Sr3ZrTiRuO9 (Amm2)

Sr3ZrTiRuO9 was built from Sr3Ti2RuO9 (Cmmm; itself made from SrTiO3 by substitution) by replacing 50% of the Ti by Zr in an ordered pattern. Under PBEsol, the cell relaxed in another spin state than its last run found. The relaxed state has a net moment of 1.8 μB per cell, against 0.6, and lies 0.006 eV per cell higher. The last PBEsol run on this cell left a force of 0.09 eV/Å and a stress of 1.7 GPa, so it isn't at rest in the electronic state that this run found.

PBEsol: plane-wave DFT (our DFT code), gave the structure
HSE06: hybrid DFT (our DFT code), relaxed for itself
MACE-MPA-0: machine-learned potential, relaxed for itself

Computing times, on virtual CPUs of a shared AMD EPYC server
Method | k-points | One run
PBEsol (our DFT code) | 6×6×8 | 3.3 min on 1 CPU
MGGAC (VASP) | 6×6×8 | not given
r2SCAN (our DFT code) | 6×6×8 | 1.8 min on 2 CPUs
HSE06 (our DFT code) | 6×6×8 | 92 s on 16 CPUs
MACE-MPA-0 | n/a | under 1 s on 1 CPU
PBEsol+DMFT (w2dynamics) | 8×6×6 | not given
One run is the wall time to compute the 15-atom cell from scratch, at fixed geometry with those k-points, plus any analysis of its bands, orbitals and charges, which differs between methods. DMFT's k-points and times are for primitive cells, which can have fewer atoms, and one run covers its bands and all the iterations of its loop.

HSE06 tends to make a metal's bands too wide and its moments too large, so a GGA is often nearer to measurement. The spins were started parallel, and another order may lie lower.

The crystal is orthorhombic (Amm2). Its primitive cell in fractional coordinates:
a, b, c = 8.895, 8.895, 3.973 Å; α, β, γ = 90°, 90°, 143.17°
O 0.8233 0.1767 0
O 0.6645 0.8238 0.5
O 0.1762 0.3355 0.5
O 0.1642 0.8358 0
O 0.0095 0.515 0.5
O 0.485 0.9905 0.5
O 0.5038 0.4962 0
O 0.332 0.163 0.5
O 0.837 0.668 0.5
Zr 0.8349 0.1651 0.5
Ti 0.1657 0.8343 0.5
Sr 0.009 0.991 0
Sr 0.3279 0.6721 0
Sr 0.6642 0.3358 0
Ru 0.503 0.497 0.5

Property | PBEsol | HSE06 | MACE-MPA-0
Formation energy (eV/atom) | −2.816 | n/a | −2.850
Spin moment per atom (μB) | 0.04 | 0.13 | n/a
Volume per atom (Å³) | 12.56 | n/a | 13.24
Bulk modulus (GPa) | 173 | n/a | n/a

It has no band gap in PBEsol, and the states at the Fermi level are mainly Ru d and O p. It has none in HSE06 either. With 7×7×10 k-points in place of 6×6×8, PBEsol converged to another spin state. Dynamical mean-field theory (PBEsol+DMFT in w2dynamics; U = 4.8 eV and J = 0.62 eV on Ru d; a static U of 8 eV on O p) describes the paramagnet at 600 K. Such results depend on U and J, and some true Mott insulators stay metals. The paramagnet is a metal whose quasiparticles are damped, so its mass enhancement is rough. It has a mass enhancement of 3.4 and unscreened d moments of up to 1.4 μB.

At 0 K, PBEsol finds no imaginary vibration at the zone centre, though r2SCAN in our DFT code finds a vibration that is very soft or unstable.